Relaxed structures: SnCu

A uniaxial stress strained SnCu along [0001]. Positive strain is tensile. The atoms and the rest of the lattice relaxed, so that the only stress is the imposed one.

SnCu (P63/mmc), -1.5% uniaxial strain along [0001], relaxed in PBEsol (VASP):
{"group": "P6_3/mmc", "cell": {"a": 4.141, "c": 4.897}, "sites": [["Cu", "2a", 0, 0, 0], ["Sn", "2c", "1/3", "2/3", 0.25]]}

SnCu (P63/mmc), -3% uniaxial strain along [0001], relaxed in PBEsol (VASP):
{"group": "P6_3/mmc", "cell": {"a": 4.156, "c": 4.823}, "sites": [["Cu", "2a", 0, 0, 0], ["Sn", "2c", "1/3", "2/3", 0.25]]}

SnCu (P63/mmc), -4.5% uniaxial strain along [0001], relaxed in PBEsol (VASP):
{"group": "P6_3/mmc", "cell": {"a": 4.17, "c": 4.748}, "sites": [["Cu", "2a", 0, 0, 0], ["Sn", "2c", "1/3", "2/3", 0.25]]}

SnCu (P63/mmc), -4.5% uniaxial strain along [0001], other dimensions held, relaxed in PBEsol (VASP):
{"group": "P6_3/mmc", "cell": {"a": 4.125, "c": 4.748}, "sites": [["Cu", "2a", 0, 0, 0], ["Sn", "2c", "1/3", "2/3", 0.25]]}
